Relaxed structures: Hf3Ru2Ni

Films of Hf3Ru2Ni with (110) faces were cut to different thicknesses. Each has the bulk's composition, and bare surfaces. The in-plane lattice was held at the bulk's, and all atoms relaxed.

Hf3Ru2Ni (P4/mmm), relaxed in PBEsol:
{"group": "P4/mmm", "cell": {"a": 3.187, "c": 9.568}, "sites": [["Hf", "1a", 0, 0, 0], ["Hf", "2g", 0, 0, 0.3375], ["Ni", "1d", 0.5, 0.5, 0.5], ["Ru", "2h", 0.5, 0.5, 0.1691]]}

The (110) surface of Hf3Ru2Ni (P4/mmm), 4.5 Å film, relaxed in r2SCAN:
12
Lattice="9.6135 0 0 0 4.5405 0 0 0 15.2537" pbc="T T F"
Hf 0 2.27 6.506
Hf 3.154 2.27 6.506
Hf 6.46 2.27 6.506
Ru 1.629 0 6.65
Ru 7.984 0 6.65
Ni 4.807 0 6.83
Ni 4.807 2.27 8.424
Ru 1.629 2.27 8.604
Ru 7.984 2.27 8.604
Hf 0 0 8.747
Hf 3.154 0 8.748
Hf 6.46 0 8.748

The (110) surface of Hf3Ru2Ni (P4/mmm), 4.5 Å film, relaxed in PBEsol:
12
Lattice="9.5676 0 0 0 4.5074 0 0 0 15.2537" pbc="T T F"
Hf 0 2.254 6.509
Hf 3.141 2.254 6.506
Hf 6.427 2.254 6.506
Ru 1.622 0 6.66
Ru 7.946 0 6.66
Ni 4.784 0 6.836
Ni 4.784 2.254 8.418
Ru 1.622 2.254 8.594
Ru 7.946 2.254 8.594
Hf 0 0 8.745
Hf 3.141 0 8.748
Hf 6.427 0 8.748

The (110) surface of Hf3Ru2Ni (P4/mmm), 6.8 Å film, relaxed in r2SCAN:
18
Lattice="9.6135 0 0 0 4.5405 0 0 0 17.5074" pbc="T T F"
Hf 0 2.27 6.453
Hf 3.183 2.27 6.458
Hf 6.431 2.27 6.458
Ru 1.646 0 6.632
Ru 7.968 0 6.632
Ni 4.807 0 6.708
Hf 0 0 8.754
Hf 3.204 0 8.754
Hf 6.409 0 8.754
Ru 1.641 2.27 8.754
Ni 4.807 2.27 8.754
Ru 7.972 2.27 8.754
Ni 4.807 0 10.799
Ru 1.646 0 10.876
Ru 7.968 0 10.876
Hf 3.183 2.27 11.05
Hf 6.431 2.27 11.05
Hf 0 2.27 11.054

The (110) surface of Hf3Ru2Ni (P4/mmm), 6.8 Å film, relaxed in PBEsol:
18
Lattice="9.5676 0 0 0 4.5074 0 0 0 17.5074" pbc="T T F"
Hf 0 2.254 6.471
Hf 3.169 2.254 6.476
Hf 6.398 2.254 6.476
Ru 1.634 0 6.644
Ru 7.933 0 6.644
Ni 4.784 0 6.719
Hf 0 0 8.754
Hf 3.192 0 8.754
Hf 6.375 0 8.754
Ru 1.63 2.254 8.754
Ni 4.784 2.254 8.754
Ru 7.937 2.254 8.754
Ni 4.784 0 10.789
Ru 1.634 0 10.863
Ru 7.933 0 10.863
Hf 0 2.254 11.037
Hf 3.169 2.254 11.031
Hf 6.398 2.254 11.031

The (110) surface of Hf3Ru2Ni (P4/mmm), 9.0 Å film, relaxed in r2SCAN:
24
Lattice="9.6135 0 0 0 4.5405 0 0 0 19.7612" pbc="T T F"
Hf 0 2.27 6.433
Hf 3.178 2.27 6.404
Hf 6.435 2.27 6.404
Ru 1.641 0 6.645
Ru 7.972 0 6.645
Ni 4.807 0 6.699
Ni 4.807 2.27 8.456
Hf 0 0 8.724
Hf 3.234 0 8.726
Hf 6.38 0 8.726
Ru 1.647 2.27 8.738
Ru 7.966 2.27 8.738
Ru 1.647 0 11.023
Ru 7.966 0 11.023
Hf 0 2.27 11.037
Hf 3.234 2.27 11.035
Hf 6.38 2.27 11.035
Ni 4.807 0 11.305
Ru 1.641 2.27 13.116
Ni 4.807 2.27 13.062
Ru 7.972 2.27 13.116
Hf 0 0 13.328
Hf 3.178 0 13.357
Hf 6.435 0 13.357

The (110) surface of Hf3Ru2Ni (P4/mmm), 9.0 Å film, relaxed in PBEsol:
24
Lattice="9.5676 0 0 0 4.5074 0 0 0 19.7612" pbc="T T F"
Hf 3.161 2.254 6.432
Hf 6.406 2.254 6.432
Hf 0 2.254 6.455
Ru 1.633 0 6.666
Ni 4.784 0 6.724
Ru 7.935 0 6.666
Ni 4.784 2.254 8.475
Hf 0 0 8.733
Hf 3.218 0 8.741
Hf 6.35 0 8.741
Ru 1.635 2.254 8.744
Ru 7.933 2.254 8.744
Ru 1.635 0 11.017
Ru 7.933 0 11.017
Hf 0 2.254 11.028
Hf 3.218 2.254 11.02
Hf 6.35 2.254 11.02
Ni 4.784 0 11.286
Ni 4.784 2.254 13.037
Ru 1.633 2.254 13.095
Ru 7.935 2.254 13.095
Hf 0 0 13.306
Hf 3.161 0 13.329
Hf 6.406 0 13.329

The (110) surface of Hf3Ru2Ni (P4/mmm), 11.3 Å film, relaxed in r2SCAN:
30
Lattice="9.6135 0 0 0 4.5405 0 0 0 22.0149" pbc="T T F"
Hf 0 2.27 6.4
Hf 3.178 2.27 6.391
Hf 6.435 2.27 6.391
Ru 1.643 0 6.636
Ru 7.97 0 6.636
Ni 4.807 0 6.683
Ni 4.807 2.27 8.534
Hf 0 0 8.708
Hf 3.227 0 8.699
Hf 6.386 0 8.699
Ru 1.637 2.27 8.752
Ru 7.976 2.27 8.752
Ru 1.653 0 11.007
Ni 4.807 0 11.007
Ru 7.961 0 11.007
Hf 0 2.27 11.007
Hf 3.239 2.27 11.007
Hf 6.374 2.27 11.007
Hf 0 0 13.307
Hf 3.227 0 13.316
Hf 6.386 0 13.316
Ru 1.637 2.27 13.262
Ru 7.976 2.27 13.262
Ni 4.807 2.27 13.481
Ni 4.807 0 15.332
Ru 1.643 0 15.379
Ru 7.97 0 15.379
Hf 0 2.27 15.615
Hf 3.178 2.27 15.623
Hf 6.435 2.27 15.623

The (110) surface of Hf3Ru2Ni (P4/mmm), 11.3 Å film, relaxed in PBEsol:
30
Lattice="9.5676 0 0 0 4.5074 0 0 0 22.0149" pbc="T T F"
Hf 0 2.254 6.437
Hf 3.164 2.254 6.428
Hf 6.404 2.254 6.428
Ru 1.635 0 6.664
Ni 4.784 0 6.715
Ru 7.933 0 6.664
Ni 4.784 2.254 8.543
Hf 0 0 8.727
Hf 3.212 0 8.722
Hf 6.355 0 8.722
Ru 1.626 2.254 8.764
Ru 7.941 2.254 8.764
Ru 1.639 0 11.007
Ni 4.784 0 11.007
Ru 7.929 0 11.007
Hf 0 2.254 11.007
Hf 3.224 2.254 11.007
Hf 6.344 2.254 11.007
Hf 0 0 13.287
Hf 3.212 0 13.293
Hf 6.355 0 13.293
Ru 1.626 2.254 13.25
Ru 7.941 2.254 13.25
Ni 4.784 2.254 13.472
Ni 4.784 0 15.3
Ru 1.635 0 15.351
Ru 7.933 0 15.351
Hf 0 2.254 15.578
Hf 3.164 2.254 15.587
Hf 6.404 2.254 15.587
